Relaxed structures: Pb2ZrTiO6

In Pb2ZrTiO6, every Zr atom was replaced by Sn or Hf. Each began in the structure of Pb2ZrTiO6, and the atoms and the lattice relaxed within its symmetry.

Pb2ZrTiO6 (P4/mmm), unstable to distortion according to a learned potential, relaxed in WC (GPAW):
{"group": "P4/mmm", "cell": {"a": 4.049, "c": 8.021}, "sites": [["O", "2e", 0, 0.5, 0.5], ["O", "2f", 0, 0.5, 0], ["O", "2h", 0.5, 0.5, 0.2381], ["Pb", "2g", 0, 0, 0.2367], ["Ti", "1c", 0.5, 0.5, 0], ["Zr", "1d", 0.5, 0.5, 0.5]]}

Pb2HfTiO6 (P4/mmm), unstable to distortion according to a learned potential, relaxed in WC (GPAW):
{"group": "P4/mmm", "cell": {"a": 4.048, "c": 8.001}, "sites": [["Hf", "1d", 0.5, 0.5, 0.5], ["O", "2e", 0, 0.5, 0.5], ["O", "2f", 0, 0.5, 0], ["O", "2h", 0.5, 0.5, 0.2387], ["Pb", "2g", 0, 0, 0.2373], ["Ti", "1c", 0.5, 0.5, 0]]}
